Relaxed structures from a DFT study of interstitial Cr in LiNbO3 (R3c)

They can include metastable forms and reference structures, such as a clean host or a free molecule. Learned potentials proposed many of the starting structures, and made any amorphous part.

A periodic cell (CrLi16Nb16O48, charge +5, net moment 1 μB), relaxed in HSE06:
81
Lattice="-5.1376 -8.8986 0 -10.2753 0 0 -5.1376 -2.9662 -9.2559" pbc="T T T"
Nb -12.964 -10.269 -8.601
Nb -10.319 -6.057 -8.579
Nb -18.043 -10.336 -8.544
Nb -15.371 -5.874 -8.437
O -9.407 -10.6 -7.676
O -17.393 -8.835 -7.668
O -9.656 -4.431 -7.671
O -11.897 -2.801 -7.706
O -14.552 -10.538 -7.645
O -12.277 -8.85 -7.624
O -9.32 -7.259 -7.594
O -14.428 -7.217 -7.575
O -11.922 -6.184 -7.624
O -6.794 -6.131 -7.589
O -6.814 -2.777 -7.631
O -14.769 -4.389 -7.508
Li -12.828 -4.474 -7.051
Li -15.479 -8.87 -7.007
Li -10.335 -8.907 -7.043
Li -7.764 -4.478 -6.935
Nb -10.298 -3.097 -6.493
Nb -5.417 -2.873 -6.384
Nb -7.637 -7.326 -6.273
Nb -12.86 -7.407 -6.222
O -10.924 -10.285 -5.359
O -13.898 -8.726 -5.312
O -16.36 -7.613 -5.322
O -11.197 -7.639 -5.335
O -8.362 -5.918 -5.316
O -13.472 -5.829 -5.337
O -11.344 -4.201 -5.346
O -6.212 -4.191 -5.325
O -8.82 -3.144 -5.308
O -16.338 -10.367 -5.244
O -8.502 -8.931 -5.238
O -13.662 -2.757 -5.215
Li -10.259 -5.9 -4.692
Li -5.21 -5.855 -4.655
Li -7.748 -1.519 -4.651
Cr -2.618 -1.483 -4.494
Li -10.327 -2.961 -3.969
Nb -15.36 -8.873 -3.931
Nb -10.37 -8.811 -3.908
Nb -12.872 -4.556 -3.898
Nb -7.744 -4.422 -3.877
O -6.874 -9.22 -3.131
O -4.238 -4.641 -3.058
O -12.198 -2.844 -3.132
O -4.045 -1.3 -3.134
O -11.914 -9.11 -2.991
O -14.849 -7.401 -2.974
O -9.676 -7.342 -3.028
O -11.892 -5.754 -2.974
O -6.753 -5.726 -3.008
O -9.44 -4.557 -3.033
O -7.129 -2.896 -3.018
O -9.376 -1.374 -3.026
Li -7.753 -7.415 -2.416
Li -5.174 -2.954 -2.41
Li -12.881 -7.433 -2.218
Li -10.257 -2.935 -1.868
Nb -10.323 -5.874 -1.57
Nb -5.195 -5.943 -1.589
Nb -7.722 -1.486 -1.558
Nb -2.589 -1.473 -1.492
O -13.494 -8.841 -0.745
O -8.4 -8.846 -0.706
O -11.321 -7.185 -0.722
O -6.203 -7.225 -0.697
O -13.838 -6.144 -0.714
O -8.666 -6.103 -0.693
O -10.91 -4.371 -0.654
O -5.812 -4.4 -0.692
O -3.58 -2.814 -0.7
O -6.103 -1.709 -0.7
O -8.752 -2.758 -0.613
O -11.229 -1.664 -0.63
Li -10.375 -8.879 -0.211
Li -15.408 -8.833 -0.144
Li -12.831 -4.473 -0.046
Li -7.753 -4.407 -0.033

A periodic cell (CrLi16Nb16O48, charge +4, net moment 2 μB), relaxed in HSE06:
81
Lattice="-5.1376 -8.8986 0 -10.2753 0 0 -5.1376 -2.9662 -9.2559" pbc="T T T"
Li -17.93 -7.422 -9.196
Li -10.266 -2.926 -8.822
Nb -17.937 -10.386 -8.521
Nb -12.793 -10.363 -8.454
Nb -15.332 -5.936 -8.542
Nb -10.216 -5.877 -8.525
O -9.295 -10.605 -7.672
O -17.303 -8.84 -7.706
O -14.329 -7.23 -7.656
O -9.209 -7.188 -7.685
O -11.859 -6.126 -7.653
O -6.695 -6.142 -7.681
O -6.665 -2.81 -7.678
O -14.431 -10.571 -7.603
O -12.12 -8.856 -7.648
O -14.704 -4.404 -7.647
O -9.611 -4.368 -7.618
O -11.782 -2.755 -7.584
Li -10.151 -8.874 -7.167
Li -15.385 -8.848 -7.03
Li -7.685 -4.462 -6.983
Li -12.757 -4.42 -6.999
Nb -7.622 -7.373 -6.252
Nb -12.749 -7.346 -6.259
Nb -5.062 -3.066 -6.277
Nb -10.246 -2.925 -6.129
O -10.879 -10.356 -5.376
O -8.643 -8.731 -5.416
O -16.269 -7.624 -5.376
O -8.27 -5.874 -5.374
O -13.771 -8.691 -5.333
O -11.132 -7.569 -5.329
O -13.407 -5.877 -5.326
O -11.241 -4.266 -5.292
O -6.079 -4.278 -5.328
O -13.744 -3.195 -5.323
O -8.598 -3.176 -5.285
O -16.021 -10.329 -5.239
Li -17.95 -10.382 -4.733
Li -15.362 -5.933 -4.704
Li -10.174 -5.894 -4.709
Li -7.663 -1.509 -4.639
Nb -10.229 -9.018 -4.182
Nb -15.219 -8.813 -3.997
Nb -12.785 -4.455 -3.941
Nb -7.684 -4.43 -3.918
O -12.163 -2.882 -3.051
O -4.066 -1.255 -3.057
O -11.719 -9.08 -3.009
O -6.775 -8.827 -2.953
O -14.707 -7.334 -3.042
O -6.773 -5.894 -3.003
O -11.774 -5.761 -3.009
O -9.303 -4.675 -3.044
O -4.18 -4.663 -3.041
O -7.024 -2.946 -3.017
O -9.185 -1.234 -3.026
O -9.353 -7.437 -2.939
Li -12.78 -7.456 -2.351
Li -10.157 -2.924 -2.375
Li -5.108 -2.926 -2.388
Cr -7.657 -7.469 -2.157
Li -10.214 -8.922 -1.668
Nb -10.285 -5.909 -1.629
Nb -5.034 -5.827 -1.635
Nb -2.479 -1.588 -1.641
Nb -7.649 -1.464 -1.589
O -6.221 -7.24 -0.851
O -8.322 -8.796 -0.846
O -8.512 -6.213 -0.826
O -13.401 -8.834 -0.729
O -11.15 -7.31 -0.736
O -13.769 -6.146 -0.696
O -10.818 -4.436 -0.686
O -5.715 -4.367 -0.732
O -8.639 -2.772 -0.72
O -3.504 -2.763 -0.703
O -11.142 -1.69 -0.742
O -5.962 -1.587 -0.728
Li -15.36 -8.875 -0.113
Li -7.636 -4.441 -0.098

A periodic cell (CrLi16Nb16O48, charge +3, net moment 3 μB), relaxed in HSE06:
81
Lattice="-5.1376 -8.8986 0 -10.2753 0 0 -5.1376 -2.9662 -9.2559" pbc="T T T"
Nb -18.042 -10.34 -8.556
Nb -12.871 -10.345 -8.543
Nb -10.32 -5.978 -8.548
Nb -15.431 -5.907 -8.438
O -9.393 -10.59 -7.675
O -14.529 -10.545 -7.66
O -17.398 -8.845 -7.662
O -9.656 -4.406 -7.681
O -11.891 -2.798 -7.712
O -12.248 -8.832 -7.635
O -14.441 -7.236 -7.59
O -9.319 -7.235 -7.618
O -11.935 -6.143 -7.628
O -6.808 -6.136 -7.598
O -14.803 -4.395 -7.576
O -6.755 -2.751 -7.632
Li -15.481 -8.878 -6.992
Li -10.306 -8.911 -6.988
Li -12.87 -4.426 -6.996
Li -7.725 -4.441 -6.939
Nb -10.314 -3.006 -6.444
Nb -12.864 -7.415 -6.244
Nb -7.718 -7.389 -6.217
Nb -5.207 -2.906 -6.228
O -10.954 -10.291 -5.355
O -16.189 -10.409 -5.295
O -8.644 -8.82 -5.303
O -13.873 -8.726 -5.317
O -16.368 -7.637 -5.338
O -11.22 -7.613 -5.333
O -13.499 -5.858 -5.346
O -8.372 -5.908 -5.312
O -11.309 -4.211 -5.348
O -6.208 -4.212 -5.334
O -8.786 -3.164 -5.317
O -13.793 -3.019 -5.294
Li -10.292 -5.885 -4.676
Li -5.221 -5.894 -4.663
Li -7.728 -1.518 -4.67
Cr -2.587 -1.471 -4.42
Li -10.308 -2.977 -3.962
Nb -15.363 -8.865 -3.94
Nb -10.361 -8.815 -3.919
Nb -12.916 -4.53 -3.95
Nb -7.736 -4.425 -3.898
O -6.851 -9.153 -3.125
O -12.198 -2.852 -3.138
O -4.093 -1.311 -3.12
O -11.929 -9.102 -3.012
O -14.823 -7.391 -2.999
O -9.686 -7.342 -3.028
O -11.89 -5.716 -3.013
O -6.752 -5.734 -3.017
O -4.249 -4.654 -3.038
O -9.427 -4.549 -3.033
O -7.121 -2.901 -3.029
O -9.374 -1.376 -3.03
Li -7.746 -7.405 -2.376
Li -5.173 -2.942 -2.386
Li -12.867 -7.408 -2.251
Li -10.279 -2.934 -1.871
Nb -10.303 -5.886 -1.572
Nb -5.194 -5.915 -1.585
Nb -7.736 -1.485 -1.567
Nb -2.603 -1.467 -1.508
O -13.511 -8.843 -0.746
O -8.396 -8.846 -0.709
O -11.325 -7.192 -0.732
O -6.198 -7.229 -0.715
O -13.835 -6.133 -0.712
O -8.675 -6.115 -0.704
O -10.926 -4.37 -0.668
O -5.812 -4.394 -0.69
O -3.588 -2.807 -0.716
O -11.243 -1.669 -0.655
O -6.104 -1.696 -0.713
O -8.748 -2.764 -0.642
Li -10.358 -8.868 -0.164
Li -5.148 -8.857 -0.036
Li -12.848 -4.455 -0.014
Li -7.76 -4.428 -0.032

A periodic cell (CrLi16Nb16O48, charge +2, net moment 2 μB), relaxed in HSE06:
81
Lattice="-5.1376 -8.8986 0 -10.2753 0 0 -5.1376 -2.9662 -9.2559" pbc="T T T"
Nb -17.933 -10.362 -8.576
Nb -12.881 -10.351 -8.574
Nb -15.416 -5.979 -8.574
Nb -10.273 -5.931 -8.458
O -14.5 -10.607 -7.673
O -9.354 -10.53 -7.716
O -17.342 -8.84 -7.668
O -14.399 -7.26 -7.669
O -6.74 -6.141 -7.655
O -14.712 -4.436 -7.711
O -11.87 -2.77 -7.651
O -6.757 -2.843 -7.715
O -12.219 -8.897 -7.649
O -9.263 -7.243 -7.617
O -11.917 -6.164 -7.623
O -9.649 -4.403 -7.615
Li -10.275 -8.853 -6.977
Li -12.796 -4.473 -6.981
Li -7.742 -4.48 -6.98
Li -15.412 -8.901 -6.945
Nb -5.137 -2.964 -6.575
Nb -12.879 -7.417 -6.223
Nb -7.69 -7.444 -6.224
Nb -10.262 -2.935 -6.223
O -10.917 -10.396 -5.303
O -16.045 -10.328 -5.35
O -13.864 -8.73 -5.347
O -8.7 -8.722 -5.33
O -11.211 -7.663 -5.34
O -16.343 -7.638 -5.339
O -13.483 -5.91 -5.327
O -8.311 -5.873 -5.349
O -11.314 -4.262 -5.35
O -6.097 -4.256 -5.3
O -13.824 -3.15 -5.299
O -8.656 -3.169 -5.32
Li -17.945 -10.356 -4.677
Li -12.885 -10.359 -4.671
Li -15.41 -5.979 -4.67
Li -10.273 -5.927 -4.7
Cr -5.143 -2.968 -4.172
Nb -15.413 -8.898 -3.904
Nb -10.318 -8.851 -3.944
Nb -7.725 -4.512 -3.944
Nb -12.782 -4.434 -3.944
O -4.291 -4.491 -3.093
O -6.882 -2.946 -3.087
O -4.251 -1.473 -3.09
O -11.911 -9.101 -3.027
O -6.789 -9.145 -3.048
O -14.798 -7.353 -3.045
O -9.637 -7.39 -3.024
O -11.857 -5.76 -3.025
O -6.726 -5.768 -3.021
O -9.342 -4.661 -3.033
O -12.196 -2.942 -3.022
O -9.247 -1.309 -3.043
Li -12.872 -7.412 -2.345
Li -7.697 -7.449 -2.342
Li -10.252 -2.946 -2.344
Li -5.145 -2.965 -1.84
Nb -10.276 -5.93 -1.614
Nb -5.153 -5.923 -1.6
Nb -7.695 -1.474 -1.6
Nb -2.571 -1.498 -1.601
O -8.359 -8.864 -0.772
O -13.777 -6.13 -0.764
O -8.702 -2.808 -0.773
O -13.467 -8.864 -0.731
O -11.28 -7.239 -0.72
O -6.146 -7.23 -0.733
O -8.649 -6.149 -0.712
O -10.905 -4.415 -0.719
O -5.759 -4.414 -0.669
O -3.581 -2.78 -0.67
O -11.226 -1.708 -0.726
O -6.086 -1.707 -0.662
Li -15.415 -8.896 -0.259
Li -7.69 -4.426 -0.025
Li -2.591 -4.443 -0.026
Li -5.127 -0.021 -0.027

A periodic cell (CrLi16Nb16O48, charge +6), relaxed in DD-RSH-CAM:
81
Lattice="-5.1376 -8.8986 0 -10.2753 0 0 -5.1376 -2.9662 -9.2559" pbc="T T T"
Li -17.925 -7.407 -9.134
Li -10.265 -2.909 -8.832
Nb -17.961 -10.384 -8.514
Nb -15.328 -5.954 -8.532
Nb -10.195 -5.866 -8.534
Nb -12.791 -10.374 -8.447
O -17.328 -8.855 -7.68
O -9.198 -7.161 -7.671
O -6.676 -6.167 -7.659
O -6.656 -2.81 -7.661
O -14.423 -10.584 -7.595
O -9.266 -10.624 -7.644
O -12.137 -8.861 -7.644
O -14.322 -7.205 -7.635
O -11.851 -6.137 -7.649
O -14.713 -4.403 -7.639
O -9.639 -4.374 -7.618
O -11.761 -2.751 -7.575
Li -10.146 -8.87 -7.234
Li -15.383 -8.826 -7.108
Li -7.703 -4.49 -7.091
Li -12.763 -4.426 -7.004
Nb -12.675 -7.302 -6.304
Nb -5.074 -3.149 -6.294
Nb -7.627 -7.384 -6.234
Nb -10.346 -2.878 -6.174
O -10.925 -10.418 -5.373
O -8.662 -8.719 -5.384
O -8.261 -5.88 -5.354
O -13.732 -8.687 -5.325
O -16.284 -7.642 -5.346
O -11.117 -7.605 -5.321
O -13.341 -5.887 -5.319
O -6.085 -4.315 -5.291
O -11.251 -4.211 -5.279
O -13.782 -3.231 -5.308
O -8.619 -3.137 -5.288
O -16.022 -10.315 -5.21
Li -17.972 -10.418 -4.756
Li -15.291 -5.939 -4.772
Li -10.22 -5.867 -4.795
Li -12.821 -10.384 -4.638
Nb -10.268 -9.134 -4.259
Nb -15.106 -8.783 -4.089
Nb -7.808 -4.292 -4.063
Nb -12.796 -4.445 -3.915
O -11.679 -9.077 -3.016
O -14.748 -7.322 -3.043
O -11.731 -5.721 -2.996
O -9.282 -4.712 -3.04
O -4.175 -4.721 -3.027
O -7.061 -2.97 -3.025
O -12.224 -2.86 -3.037
O -9.172 -1.198 -3.031
O -4.06 -1.215 -3.047
O -6.872 -8.661 -2.874
O -9.133 -7.425 -2.87
O -6.922 -6.081 -2.904
Li -12.72 -7.47 -2.376
Li -5.152 -2.98 -2.395
Li -10.184 -2.85 -2.369
Cr -7.635 -7.378 -2.226
Li -10.228 -8.983 -1.679
Nb -10.296 -5.855 -1.588
Nb -4.968 -5.873 -1.581
Nb -2.518 -1.58 -1.599
Nb -7.66 -1.465 -1.582
O -8.283 -8.763 -0.826
O -11.114 -7.29 -0.761
O -6.212 -7.229 -0.83
O -8.506 -6.238 -0.821
O -13.366 -8.828 -0.72
O -13.722 -6.146 -0.661
O -5.678 -4.409 -0.741
O -3.511 -2.753 -0.671
O -8.658 -2.747 -0.714
O -11.176 -1.703 -0.749
O -5.977 -1.621 -0.735
O -10.828 -4.425 -0.641
Li -15.364 -8.91 -0.137
Li -7.602 -4.438 -0.136

A periodic cell (CrLi16Nb16O48, charge +5, net moment 1 μB), relaxed in DD-RSH-CAM:
81
Lattice="-5.1376 -8.8986 0 -10.2753 0 0 -5.1376 -2.9662 -9.2559" pbc="T T T"
Nb -12.981 -10.267 -8.6
Nb -10.313 -6.066 -8.579
Nb -18.059 -10.342 -8.541
Nb -15.401 -5.892 -8.424
O -9.41 -10.624 -7.686
O -9.682 -4.432 -7.655
O -11.913 -2.783 -7.682
O -6.833 -2.772 -7.653
O -14.56 -10.546 -7.641
O -17.423 -8.854 -7.649
O -12.288 -8.861 -7.621
O -14.418 -7.201 -7.575
O -9.317 -7.243 -7.596
O -11.915 -6.2 -7.627
O -6.787 -6.178 -7.587
O -14.805 -4.403 -7.512
Li -12.842 -4.511 -7.156
Li -10.317 -8.915 -7.023
Li -15.475 -8.841 -7.039
Li -7.783 -4.527 -6.94
Nb -10.298 -3.101 -6.498
Nb -5.442 -2.881 -6.404
Nb -12.843 -7.416 -6.234
Nb -7.659 -7.378 -6.225
O -10.917 -10.319 -5.359
O -13.888 -8.708 -5.312
O -11.205 -7.668 -5.333
O -16.355 -7.634 -5.33
O -13.441 -5.853 -5.329
O -8.348 -5.927 -5.319
O -11.377 -4.153 -5.344
O -6.251 -4.182 -5.34
O -8.852 -3.154 -5.307
O -13.777 -2.883 -5.259
O -16.327 -10.373 -5.205
O -8.549 -8.882 -5.227
Li -10.225 -5.923 -4.68
Li -5.224 -5.828 -4.665
Li -7.742 -1.524 -4.635
Cr -7.623 -10.281 -4.399
Nb -15.309 -8.824 -3.922
Nb -10.343 -8.829 -3.918
Nb -12.885 -4.569 -3.929
Nb -7.736 -4.429 -3.884
Li -10.314 -2.965 -3.945
O -12.25 -2.796 -3.17
O -6.817 -9.132 -3.113
O -4.227 -4.63 -3.074
O -4.014 -1.311 -3.138
O -11.878 -9.153 -2.996
O -14.817 -7.362 -2.969
O -9.707 -7.358 -3.026
O -11.88 -5.711 -2.967
O -6.736 -5.71 -3.011
O -9.427 -4.582 -3.047
O -7.158 -2.909 -3.011
O -9.365 -1.342 -3.037
Li -7.751 -7.407 -2.438
Li -5.176 -2.961 -2.416
Li -12.858 -7.431 -2.183
Li -10.235 -2.923 -1.829
Nb -10.333 -5.878 -1.577
Nb -5.191 -5.939 -1.583
Nb -7.71 -1.487 -1.558
Nb -2.602 -1.471 -1.479
O -13.471 -8.833 -0.757
O -8.39 -8.846 -0.705
O -11.33 -7.164 -0.717
O -6.201 -7.195 -0.696
O -13.849 -6.148 -0.704
O -8.676 -6.127 -0.694
O -10.884 -4.372 -0.664
O -5.788 -4.383 -0.696
O -3.583 -2.79 -0.677
O -6.116 -1.714 -0.688
O -8.761 -2.728 -0.612
O -11.244 -1.687 -0.647
Li -10.381 -8.882 -0.226
Li -15.407 -8.832 -0.191
Li -12.815 -4.471 -0.006
Li -7.756 -4.383 -0.046

A periodic cell (CrLi16Nb16O48, charge +4, net moment 2 μB), relaxed in DD-RSH-CAM:
81
Lattice="-5.1376 -8.8986 0 -10.2753 0 0 -5.1376 -2.9662 -9.2559" pbc="T T T"
Li -17.929 -7.421 -9.193
Li -10.275 -2.925 -8.813
Nb -17.943 -10.389 -8.518
Nb -12.792 -10.363 -8.455
Nb -15.33 -5.939 -8.543
Nb -10.216 -5.878 -8.526
O -9.281 -10.62 -7.666
O -17.325 -8.845 -7.708
O -14.319 -7.208 -7.651
O -9.202 -7.17 -7.687
O -6.681 -6.162 -7.682
O -6.659 -2.79 -7.674
O -14.419 -10.588 -7.609
O -12.141 -8.862 -7.643
O -11.844 -6.144 -7.649
O -14.729 -4.404 -7.641
O -9.634 -4.371 -7.622
O -11.775 -2.738 -7.586
Li -10.148 -8.874 -7.173
Li -15.386 -8.844 -7.036
Li -7.69 -4.464 -6.989
Li -12.756 -4.421 -7.007
Nb -7.623 -7.376 -6.257
Nb -12.748 -7.348 -6.251
Nb -5.063 -3.067 -6.271
Nb -10.248 -2.924 -6.13
O -10.854 -10.355 -5.362
O -8.652 -8.711 -5.409
O -16.286 -7.638 -5.376
O -8.252 -5.88 -5.376
O -13.787 -8.666 -5.324
O -11.144 -7.59 -5.321
O -13.381 -5.877 -5.322
O -6.086 -4.263 -5.325
O -11.25 -4.244 -5.287
O -13.756 -3.212 -5.321
O -8.613 -3.193 -5.284
O -15.999 -10.333 -5.24
Li -17.944 -10.383 -4.748
Li -15.36 -5.934 -4.716
Li -10.175 -5.892 -4.727
Li -7.669 -1.512 -4.645
Nb -10.221 -9.022 -4.175
Nb -15.235 -8.806 -3.984
Nb -12.784 -4.455 -3.941
Nb -7.692 -4.432 -3.918
O -12.187 -2.885 -3.051
O -4.065 -1.243 -3.055
O -11.698 -9.09 -3.004
O -14.723 -7.33 -3.046
O -6.785 -5.89 -2.993
O -11.767 -5.738 -3.007
O -9.294 -4.688 -3.048
O -4.167 -4.679 -3.037
O -7.047 -2.954 -3.017
O -9.181 -1.209 -3.024
O -6.77 -8.825 -2.945
O -9.349 -7.446 -2.924
Li -12.778 -7.457 -2.359
Li -10.153 -2.922 -2.379
Li -5.115 -2.927 -2.395
Cr -7.655 -7.46 -2.151
Li -10.21 -8.924 -1.664
Nb -10.285 -5.914 -1.638
Nb -5.029 -5.825 -1.639
Nb -2.474 -1.587 -1.649
Nb -7.65 -1.46 -1.589
O -8.299 -8.793 -0.862
O -6.228 -7.225 -0.858
O -8.517 -6.229 -0.834
O -13.381 -8.836 -0.726
O -11.155 -7.292 -0.741
O -13.787 -6.164 -0.694
O -10.783 -4.447 -0.681
O -5.694 -4.374 -0.735
O -8.643 -2.748 -0.716
O -3.508 -2.731 -0.701
O -11.156 -1.712 -0.743
O -5.974 -1.602 -0.73
Li -15.359 -8.883 -0.121
Li -7.63 -4.435 -0.104

A periodic cell (CrLi16Nb16O48, charge +3, net moment 3 μB), relaxed in DD-RSH-CAM:
81
Lattice="-5.1376 -8.8986 0 -10.2753 0 0 -5.1376 -2.9662 -9.2559" pbc="T T T"
Nb -18.045 -10.336 -8.554
Nb -12.872 -10.344 -8.54
Nb -10.32 -5.985 -8.546
Nb -15.43 -5.905 -8.435
O -14.514 -10.562 -7.658
O -9.38 -10.606 -7.675
O -17.415 -8.846 -7.665
O -9.683 -4.412 -7.678
O -11.884 -2.776 -7.71
O -12.274 -8.835 -7.632
O -14.43 -7.213 -7.587
O -9.311 -7.216 -7.618
O -11.923 -6.163 -7.628
O -6.793 -6.155 -7.596
O -14.824 -4.398 -7.574
O -6.745 -2.731 -7.633
Li -15.479 -8.876 -7.006
Li -10.306 -8.911 -6.998
Li -12.872 -4.425 -7.007
Li -7.725 -4.442 -6.943
Nb -10.318 -3.009 -6.435
Nb -12.863 -7.417 -6.244
Nb -7.715 -7.392 -6.214
Nb -5.208 -2.901 -6.225
O -10.94 -10.293 -5.356
O -16.177 -10.416 -5.29
O -8.645 -8.805 -5.303
O -13.884 -8.703 -5.316
O -16.377 -7.652 -5.342
O -11.231 -7.633 -5.33
O -13.476 -5.858 -5.346
O -8.348 -5.914 -5.31
O -11.313 -4.199 -5.345
O -6.216 -4.192 -5.331
O -8.8 -3.174 -5.307
O -13.808 -3.029 -5.295
Li -10.286 -5.885 -4.684
Li -5.226 -5.895 -4.665
Li -7.728 -1.516 -4.676
Cr -2.586 -1.474 -4.429
Li -10.31 -2.98 -3.955
Nb -15.365 -8.869 -3.937
Nb -10.363 -8.815 -3.919
Nb -12.912 -4.532 -3.948
Nb -7.738 -4.419 -3.897
O -6.84 -9.169 -3.127
O -12.221 -2.856 -3.146
O -4.082 -1.289 -3.122
O -11.912 -9.123 -3.005
O -14.855 -7.399 -2.991
O -9.706 -7.342 -3.027
O -11.881 -5.695 -3.006
O -6.745 -5.709 -3.013
O -4.236 -4.674 -3.038
O -9.414 -4.564 -3.034
O -7.139 -2.902 -3.025
O -9.367 -1.361 -3.033
Li -7.747 -7.4 -2.382
Li -5.17 -2.942 -2.393
Li -12.869 -7.411 -2.251
Li -10.272 -2.934 -1.861
Nb -10.303 -5.883 -1.572
Nb -5.194 -5.916 -1.584
Nb -7.737 -1.487 -1.566
Nb -2.6 -1.467 -1.51
O -13.489 -8.846 -0.745
O -8.373 -8.85 -0.708
O -11.332 -7.174 -0.733
O -6.207 -7.205 -0.71
O -13.847 -6.152 -0.713
O -8.691 -6.132 -0.702
O -10.905 -4.37 -0.667
O -5.789 -4.398 -0.689
O -3.597 -2.781 -0.715
O -11.253 -1.689 -0.658
O -6.12 -1.711 -0.71
O -8.757 -2.747 -0.641
Li -10.359 -8.868 -0.17
Li -5.147 -8.856 -0.042
Li -12.847 -4.453 -0.022
Li -7.76 -4.429 -0.042

A periodic cell (CrLi16Nb16O48, charge +2, net moment 2 μB), relaxed in DD-RSH-CAM:
81
Lattice="-5.1376 -8.8986 0 -10.2753 0 0 -5.1376 -2.9662 -9.2559" pbc="T T T"
Nb -17.925 -10.357 -8.581
Nb -12.891 -10.347 -8.579
Nb -15.416 -5.989 -8.579
Nb -10.273 -5.931 -8.45
O -14.495 -10.623 -7.673
O -9.333 -10.532 -7.729
O -12.238 -8.903 -7.651
O -17.36 -8.836 -7.669
O -14.387 -7.246 -7.67
O -6.727 -6.154 -7.656
O -14.724 -4.453 -7.723
O -11.864 -2.751 -7.652
O -6.766 -2.824 -7.724
O -9.255 -7.222 -7.607
O -11.903 -6.182 -7.612
O -9.672 -4.406 -7.606
Li -15.413 -8.9 -6.95
Li -10.272 -8.852 -6.983
Li -12.796 -4.476 -6.987
Li -7.746 -4.479 -6.985
Nb -5.139 -2.965 -6.608
Nb -7.682 -7.45 -6.225
Nb -12.889 -7.42 -6.224
Nb -10.26 -2.926 -6.224
O -8.286 -5.874 -5.35
O -11.326 -4.24 -5.35
O -10.89 -10.406 -5.276
O -16.028 -10.328 -5.345
O -13.873 -8.716 -5.344
O -8.702 -8.699 -5.327
O -16.35 -7.654 -5.335
O -11.224 -7.685 -5.342
O -13.461 -5.919 -5.324
O -6.1 -4.228 -5.273
O -13.848 -3.168 -5.275
O -8.676 -3.184 -5.318
Li -17.951 -10.357 -4.686
Li -12.881 -10.363 -4.681
Li -15.409 -5.973 -4.68
Li -10.273 -5.927 -4.707
Cr -5.143 -2.967 -4.126
Nb -7.715 -4.522 -3.95
Nb -12.779 -4.421 -3.95
Nb -15.413 -8.898 -3.899
Nb -10.333 -8.855 -3.95
O -4.287 -4.484 -3.094
O -6.878 -2.953 -3.088
O -4.258 -1.472 -3.091
O -6.778 -9.166 -3.046
O -11.905 -9.11 -3.019
O -14.821 -7.351 -3.042
O -9.659 -7.399 -3.026
O -6.721 -5.758 -3.013
O -11.854 -5.737 -3.027
O -9.323 -4.673 -3.033
O -12.209 -2.943 -3.015
O -9.234 -1.29 -3.041
Li -7.7 -7.456 -2.347
Li -12.877 -7.404 -2.349
Li -10.245 -2.944 -2.348
Li -5.144 -2.965 -1.799
Nb -10.276 -5.931 -1.624
Nb -5.157 -5.921 -1.596
Nb -7.69 -1.471 -1.597
Nb -2.572 -1.504 -1.597
O -8.341 -8.87 -0.777
O -13.791 -6.142 -0.77
O -8.705 -2.789 -0.778
O -13.448 -8.869 -0.735
O -11.287 -7.215 -0.723
O -6.152 -7.212 -0.735
O -8.665 -6.167 -0.715
O -10.882 -4.42 -0.721
O -5.739 -4.413 -0.665
O -3.592 -2.765 -0.665
O -11.238 -1.721 -0.73
O -6.095 -1.726 -0.658
Li -15.414 -8.896 -0.279
Li -7.687 -4.426 -0.033
Li -2.593 -4.441 -0.033
Li -5.129 -0.023 -0.035

A periodic cell (CrLi16Nb16O48, charge +5, net moment 1 μB), relaxed in HSE06:
81
Lattice="-5.1376 -8.8986 0 -10.2753 0 0 -5.1376 -2.9662 -9.2559" pbc="T T T"
Nb -12.938 -10.298 -8.574
Nb -10.331 -6.103 -8.599
Nb -18.03 -10.348 -8.541
Nb -15.397 -5.874 -8.433
O -9.382 -10.598 -7.665
O -9.549 -4.485 -7.691
O -11.847 -2.814 -7.719
O -14.539 -10.55 -7.62
O -17.375 -8.861 -7.648
O -12.273 -8.84 -7.614
O -9.316 -7.284 -7.608
O -14.409 -7.211 -7.601
O -11.906 -6.157 -7.613
O -6.785 -6.175 -7.571
O -6.758 -2.749 -7.62
O -14.783 -4.388 -7.523
Li -15.442 -8.824 -7.084
Li -12.853 -4.455 -7.087
Li -10.315 -8.921 -6.989
Li -7.656 -4.513 -6.93
Nb -10.229 -3.204 -6.568
Nb -5.334 -2.857 -6.31
Nb -12.855 -7.426 -6.229
Nb -7.688 -7.384 -6.23
O -13.495 -5.828 -5.353
O -11.314 -4.182 -5.362
O -10.968 -10.277 -5.342
O -8.59 -8.925 -5.257
O -13.926 -8.711 -5.314
O -16.37 -7.655 -5.308
O -11.215 -7.63 -5.328
O -8.36 -5.931 -5.317
O -6.216 -4.195 -5.331
O -8.817 -3.136 -5.311
O -16.505 -10.38 -5.248
O -13.746 -2.826 -5.205
Li -5.241 -5.848 -4.687
Li -10.27 -5.91 -4.645
Li -7.77 -1.506 -4.647
Cr -2.545 -1.507 -4.488
Nb -12.944 -4.547 -3.962
Li -10.302 -3.046 -3.979
Nb -15.354 -8.798 -3.885
Nb -10.354 -8.821 -3.901
Nb -7.724 -4.422 -3.88
O -12.244 -2.802 -3.168
O -6.873 -9.158 -3.128
O -9.417 -1.372 -3.064
O -4.056 -1.287 -3.1
O -11.921 -9.114 -2.993
O -14.777 -7.364 -2.953
O -9.7 -7.329 -3.032
O -11.895 -5.678 -2.998
O -6.742 -5.737 -3.018
O -9.424 -4.559 -3.038
O -4.26 -4.641 -3.044
O -7.128 -2.897 -3.012
Li -7.774 -7.401 -2.409
Li -5.165 -2.938 -2.425
Li -12.833 -7.406 -2.208
Li -10.249 -2.901 -1.864
Nb -10.321 -5.857 -1.581
Nb -5.186 -5.942 -1.573
Nb -7.711 -1.48 -1.554
Nb -2.609 -1.465 -1.487
O -13.496 -8.834 -0.743
O -8.406 -8.841 -0.688
O -11.335 -7.169 -0.741
O -6.195 -7.226 -0.7
O -13.843 -6.126 -0.688
O -8.676 -6.121 -0.684
O -10.908 -4.354 -0.666
O -5.846 -4.394 -0.695
O -3.588 -2.824 -0.716
O -6.101 -1.699 -0.686
O -8.754 -2.744 -0.627
O -11.246 -1.664 -0.635
Li -10.381 -8.853 -0.27
Li -5.137 -8.843 -0.087
Li -12.809 -4.462 -0.013
Li -7.799 -4.407 -0.033
